Relaxed structures: PtGe2

Films of PtGe2 were cut with (110), (111) or (311) faces. Each has the bulk's composition, and bare surfaces. The in-plane lattice was held at the bulk's, and all atoms relaxed.

PtGe2 (Fm-3m), relaxed in r2SCAN+SOC (our DFT code):
{"group": "Fm-3m", "cell": {"a": 6.008}, "sites": [["Ge", "8c", 0.25, 0.25, 0.25], ["Pt", "4a", 0, 0, 0]]}

PtGe2 (Fm-3m), relaxed in optB88-vdW (CP2K):
{"group": "Fm-3m", "cell": {"a": 6.15}, "sites": [["Ge", "8c", 0.25, 0.25, 0.25], ["Pt", "4a", 0, 0, 0]]}

The (110) surface of PtGe2 (Fm-3m), 10.6 Å film, relaxed in r2SCAN (our DFT code):
15
Lattice="4.2534 0 0 0 6.0152 0 0 0 21.4837" pbc="T T F"
Ge 0 1.467 6.421
Ge 0 4.548 6.421
Pt 2.127 3.008 6.692
Ge 2.127 1.47 8.623
Ge 2.127 4.545 8.623
Pt 0 0 8.657
Ge 0 1.512 10.742
Pt 2.127 3.008 10.742
Ge 0 4.503 10.742
Pt 0 0 12.826
Ge 2.127 1.47 12.861
Ge 2.127 4.545 12.861
Pt 2.127 3.008 14.792
Ge 0 1.467 15.062
Ge 0 4.548 15.062

The (110) surface of PtGe2 (Fm-3m), 10.6 Å film, relaxed in PBEsol (our DFT code):
15
Lattice="4.2418 0 0 0 5.9989 0 0 0 21.4837" pbc="T T F"
Ge 0 1.479 6.438
Ge 0 4.52 6.438
Pt 2.121 2.999 6.691
Ge 2.121 1.469 8.633
Ge 2.121 4.53 8.633
Pt 0 0 8.659
Ge 0 1.507 10.742
Pt 2.121 2.999 10.742
Ge 0 4.492 10.742
Pt 0 0 12.825
Ge 2.121 1.469 12.851
Ge 2.121 4.53 12.851
Pt 2.121 2.999 14.792
Ge 0 1.479 15.045
Ge 0 4.52 15.045

The (110) surface of PtGe2 (Fm-3m), 10.6 Å film, relaxed in r2SCAN+SOC (our DFT code):
15
Lattice="4.2483 0 0 0 6.008 0 0 0 21.4837" pbc="T T F"
Ge 0 1.47 6.42
Ge 0 4.538 6.42
Pt 2.124 3.004 6.694
Ge 2.124 1.468 8.622
Ge 2.124 4.54 8.622
Pt 0 0 8.658
Ge 0 1.509 10.742
Pt 2.124 3.004 10.742
Ge 0 4.499 10.742
Pt 0 0 12.826
Ge 2.124 1.468 12.861
Ge 2.124 4.54 12.861
Pt 2.124 3.004 14.789
Ge 0 1.47 15.063
Ge 0 4.538 15.063

The (110) surface of PtGe2 (Fm-3m), 10.6 Å film, relaxed in optB88-vdW (CP2K):
15
Lattice="4.3485 0 0 0 6.1497 0 0 0 21.4837" pbc="T T F"
Ge 0 1.519 6.297
Ge 0 4.631 6.297
Pt 2.174 3.075 6.626
Pt 0 0 8.594
Ge 2.174 1.5 8.587
Ge 2.174 4.649 8.587
Ge 0 1.538 10.742
Pt 2.174 3.075 10.742
Ge 0 4.612 10.742
Pt 0 0 12.889
Ge 2.174 1.5 12.897
Ge 2.174 4.649 12.897
Pt 2.174 3.075 14.858
Ge 0 1.519 15.187
Ge 0 4.631 15.187

The (111) surface of PtGe2 (Fm-3m), 10.4 Å film, relaxed in r2SCAN (our DFT code):
9
Lattice="4.2534 0 0 -2.1267 3.6836 0 0 0 21.6586" pbc="T T F"
Ge 0 0 6.574
Pt 0 2.456 7.45
Ge 2.127 1.228 8.207
Ge 0 2.456 9.978
Pt 2.127 1.228 10.829
Ge 0 0 11.681
Ge 2.127 1.228 13.452
Pt 0 0 14.209
Ge 0 2.456 15.085

The (111) surface of PtGe2 (Fm-3m), 10.4 Å film, relaxed in PBEsol (our DFT code):
9
Lattice="4.2418 0 0 -2.1209 3.6735 0 0 0 21.6586" pbc="T T F"
Ge 0 0 6.598
Pt 0 2.449 7.443
Ge 2.121 1.225 8.223
Ge 0 2.449 9.977
Pt 2.121 1.225 10.829
Ge 0 0 11.681
Ge 2.121 1.225 13.436
Pt 0 0 14.215
Ge 0 2.449 15.061

The (111) surface of PtGe2 (Fm-3m), 10.4 Å film, relaxed in r2SCAN+SOC (our DFT code):
9
Lattice="4.2483 0 0 -2.1241 3.6791 0 0 0 21.6586" pbc="T T F"
Ge 0 0 6.564
Pt 0 2.453 7.448
Ge 2.124 1.226 8.208
Ge 0 2.453 9.977
Pt 2.124 1.226 10.829
Ge 0 0 11.681
Ge 2.124 1.226 13.45
Pt 0 0 14.21
Ge 0 2.453 15.095

The (111) surface of PtGe2 (Fm-3m), 10.4 Å film, relaxed in optB88-vdW (CP2K):
9
Lattice="4.3485 0 0 -2.1742 3.7659 0 0 0 21.6586" pbc="T T F"
Ge 0 0 6.431
Pt 0 2.511 7.383
Ge 2.174 1.255 8.148
Ge 0 2.511 9.966
Pt 2.174 1.255 10.829
Ge 0 0 11.693
Ge 2.174 1.255 13.511
Pt 0 0 14.275
Ge 0 2.511 15.227

The (311) surface of PtGe2 (Fm-3m), 9.0 Å film, relaxed in r2SCAN (our DFT code):
15
Lattice="7.3671 0 0 -1.2279 4.0723 0 0 0 21.1393" pbc="T T F"
Ge 0.225 2.289 6.62
Ge 5.184 3.784 7.195
Pt 2.662 3.024 7.252
Ge 3.81 1.149 8.315
Pt 6.224 1.877 8.827
Ge 1.258 2.601 9.256
Ge 6.116 4.065 10.121
Pt 2.456 0.74 10.57
Ge 4.935 1.488 11.018
Ge 2.426 2.953 11.883
Pt 4.826 3.676 12.313
Ge 1.102 0.332 12.824
Ge 5.867 1.769 13.944
Pt 1.021 2.529 13.887
Ge 3.459 3.264 14.519

The (311) surface of PtGe2 (Fm-3m), 9.0 Å film, relaxed in PBEsol (our DFT code):
15
Lattice="7.3471 0 0 -1.2245 4.0612 0 0 0 21.1393" pbc="T T F"
Ge 0.22 2.282 6.619
Ge 5.126 3.761 7.219
Pt 2.618 3.004 7.253
Ge 3.777 1.139 8.319
Pt 6.186 1.865 8.813
Ge 1.23 2.586 9.266
Ge 6.095 4.053 10.115
Pt 2.449 0.738 10.57
Ge 4.926 1.485 11.024
Ge 2.443 2.952 11.873
Pt 4.834 3.673 12.327
Ge 1.121 0.338 12.82
Ge 5.895 1.777 13.92
Pt 1.056 2.534 13.886
Ge 3.453 3.256 14.52

The (311) surface of PtGe2 (Fm-3m), 9.0 Å film, relaxed in r2SCAN+SOC (our DFT code):
15
Lattice="7.3583 0 0 -1.2264 4.0674 0 0 0 21.1393" pbc="T T F"
Ge 0.221 2.285 6.624
Ge 5.165 3.776 7.196
Pt 2.65 3.018 7.254
Ge 3.808 1.148 8.317
Pt 6.216 1.874 8.829
Ge 1.256 2.597 9.259
Ge 6.109 4.06 10.12
Pt 2.453 0.74 10.57
Ge 4.929 1.486 11.02
Ge 2.424 2.949 11.88
Pt 4.821 3.672 12.311
Ge 1.098 0.331 12.822
Ge 5.873 1.771 13.943
Pt 1.029 2.529 13.885
Ge 3.458 3.261 14.516

The (311) surface of PtGe2 (Fm-3m), 9.0 Å film, relaxed in optB88-vdW (CP2K):
15
Lattice="7.5318 0 0 -1.2553 4.1634 0 0 0 21.1393" pbc="T T F"
Ge 0.242 2.344 6.486
Ge 5.235 3.849 7.1
Pt 2.647 3.069 7.221
Ge 3.872 1.167 8.268
Pt 6.336 1.91 8.743
Ge 1.225 2.64 9.262
Ge 6.226 4.148 10.084
Pt 2.511 0.757 10.57
Ge 5.072 1.529 11.056
Ge 2.541 3.037 11.877
Pt 4.961 3.767 12.396
Ge 1.149 0.346 12.871
Pt 1.118 2.608 13.918
Ge 6.063 1.828 14.04
Ge 3.524 3.334 14.653
